Computed properties of MnFeP2 (Cm)

MnFeP2 was derived from MnFeP2 (Pmn21; itself made from MnP by substitution) by rearranging the Mn and Fe atoms into a pattern of space group Cm.

How was it computed?
The DFT code relaxed the cell in PBEsol, with the DFT code's soft PAW datasets, plane waves to 420 eV, Gaussian smearing of 0.1 eV. A copy was also relaxed with the machine-learned potential PET-OMat-S.

Computing times, on virtual CPUs of a shared Intel Xeon (Granite Rapids) server
Method | k-points | One run
PBEsol | 6×6×6 | 1.9 min on 16 CPUs
PET-OMat-S | n/a | under 1 s on 1 CPU
One run is the wall time to compute the 16-atom cell from scratch, at fixed geometry with those k-points, plus any analysis of its bands, orbitals and charges, which differs between methods.

The formation energy's elemental references include antiferromagnetic fcc Mn and orthorhombic P. The spins were started parallel, and another order may lie lower.

Where are the atoms?
The crystal is monoclinic (Cm). Its primitive cell in extended XYZ format, in Å:
16
Lattice="5.8255 0 0 2.9128 -5.2004 0.0008 2.9128 0.0009 -5.7914" pbc="T T T"
P 7.278 -4.888 -0.348
P 4.373 -4.888 -0.348
P 5.826 -2.9 -5.434
P 8.738 -2.915 -5.434
P 7.28 -2.29 -2.536
P 4.371 -2.29 -2.536
P 5.826 -0.313 -3.249
P 2.913 -0.315 -3.271
Mn 7.272 -3.918 -4.05
Mn 4.379 -3.918 -4.05
Mn 5.826 -1.274 -1.147
Mn 5.826 -3.89 -1.751
Fe 2.913 -1.295 -1.179
Fe 8.738 -3.876 -1.736
Fe 7.277 -1.313 -4.623
Fe 4.374 -1.313 -4.623

What does the calculation predict?
Formation energy (eV/atom): PBEsol gives −0.752, PET-OMat-S gives −0.634
Spin moment per atom (μB): PBEsol gives 0.12
Volume per atom (Å³): PBEsol gives 10.97, PET-OMat-S gives 11.60
Bulk modulus (GPa): PET-OMat-S gives 160

It has no band gap in PBEsol, and the states at the Fermi level are mainly Mn d and Fe d. r2SCAN in a DFT program has no result, as it didn't converge within the allowed steps.

What is known of its stability?
At 0 K, PET-OMat-S finds no imaginary vibration at the zone centre. In PBEsol another ordering, of space group Pmn21, lies 4 meV/atom lower.